Ti4PdAg3 (P4/mmm)

Ti4PdAg3 was derived from Sc4PdAg3 (P4/mmm) by replacing Sc by Ti.

How was it computed?
r2SCAN: meta-GGA DFT (our DFT code), gave the structure
PBEsol: plane-wave DFT (our DFT code), relaxed for itself

Computing times, on virtual CPUs of a shared AMD EPYC server
Method | k-points | One run
r2SCAN (our DFT code) | 12×12×3 | 54 s on 1 CPU
PBEsol (our DFT code) | 12×12×3 | 35 s on 1 CPU
r2SCAN+SOC (VASP) | 12×12×3 | not given
MS2 (VASP) | 12×12×3 | not given
HSE06 (our DFT code) | 10×10×3 | 48 s on 6 CPUs
HSE12s (our DFT code) | 10×10×3 | 42 s on 6 CPUs
One run is the wall time to compute the 8-atom cell from scratch, at fixed geometry with those k-points, plus any analysis of its bands, orbitals and charges, which differs between methods.

The cell's proportions changed by 50% as it relaxed. The resistivity is only the part that phonons cause in a perfect, ordered crystal, by the Boltzmann equation with harmonic phonons and no thermal expansion. In tests, half of 74 compounds measured 1.1 to 2 times r2SCAN's value, or 1.2 to 2.1 times PBEsol's, in part from their defects. A quarter measured more, carbides often several times as much, and a few about a third less than was computed. With a mean free path under about 3 nm a real metal's resistivity begins to saturate. That is left out, and may be why PBEsol puts titanium's and vanadium's about 25% high. Vanadium's is 60% high in r2SCAN, which makes its coupling too strong. The mean over directions is the inverse of the mean conductivity, and is near a polycrystal's value.

Where are the atoms?
The crystal is tetragonal (P4/mmm). Its primitive cell in JSON:
{"lattice_angstrom": [[2.7935, 0.0, 0.0], [0.0, 2.7935, 0.0], [0.0, 0.0, 16.8012]], "species": ["Ti", "Ti", "Ti", "Ti", "Pd", "Ag", "Ag", "Ag"], "fractional": [[0.0, 0.0, 0.1151], [0.0, 0.0, 0.8849], [0.0, 0.0, 0.3724], [0.0, 0.0, 0.6276], [0.5, 0.5, 0.0], [0.5, 0.5, 0.5], [0.5, 0.5, 0.2442], [0.5, 0.5, 0.7558]]}

What does the calculation predict?
Formation energy (eV/atom): r2SCAN gives −0.041, PBEsol gives −0.107
Volume per atom (Å³): r2SCAN gives 16.39, PBEsol gives 15.93
Resistivity from phonons at 300 K (mean over directions), in μΩ cm: r2SCAN gives 40.5, PBEsol gives 30.0
Bulk modulus (GPa): PBEsol gives 138

It has no band gap in r2SCAN, and the states at the Fermi level are mainly Ti d. It has none in HSE06 or HSE12s either.

What is known of its stability?
At 0 K, r2SCAN finds no imaginary vibration in a supercell of 400 atoms.